Sc4Ir3Pd (Cmmm)

Sc4Ir3Pd was derived from Sc4Ru3Pd (P4/mmm) by rearranging the Ru and Pd atoms into a pattern of space group Cmmm, then replacing Ru by Ir.

How was it computed?
The geometry is from r2SCAN (VASP, 500 eV cutoff) under symmetry constraints. Values from PBEsol (Quantum ESPRESSO) and the machine-learned potential PET-OMat-S follow a separate relaxation.

Computing times, on virtual CPUs of a shared Intel Xeon server
Method | k-points | One run
r2SCAN (VASP) | 6×6×11 | not given
PBEsol (Quantum ESPRESSO) | 6×6×11 | 2.1 min on 8 CPUs
rSCAN (VASP) | 6×6×11 | not given
TASK (VASP) | 6×6×11 | not given
PET-OMat-S | n/a | under 1 s on 1 CPU
One run is the wall time to compute the 8-atom cell from scratch, at fixed geometry with those k-points, plus any analysis of its bands, orbitals and charges, which differs between methods.

The density of states is a broadened average over interpolated bands, and can be 20% or more from the value at the Fermi level itself.

Where are the atoms?
The crystal is orthorhombic, Cmmm (No. 65), with a = 6.376 Å, b = 13.362 Å, c = 3.184 Å. Its sites are Sc 8q (0.246, 0.1265, 1/2); Ir 4i (0, 0.2504, 0), 2a (0, 0, 0); Pd 2b (0, 1/2, 0).

What does the calculation predict?
Method | Formation energy (eV/atom) | Volume per atom (Å³) | Bulk modulus (GPa) | Density of states at E_F (states/eV per atom)
r2SCAN | −1.101 | 16.95 | n/a | 0.33
PBEsol | −0.989 | 16.48 | n/a | 0.36
PET-OMat-S | −0.994 | 17.17 | 143 | n/a

It has no band gap in r2SCAN. r2SCAN in the program GPAW has no result, as it didn't converge within the allowed steps.

What is known of its stability?
At 0 K, PET-OMat-S finds no imaginary vibration in a supercell of 32 atoms.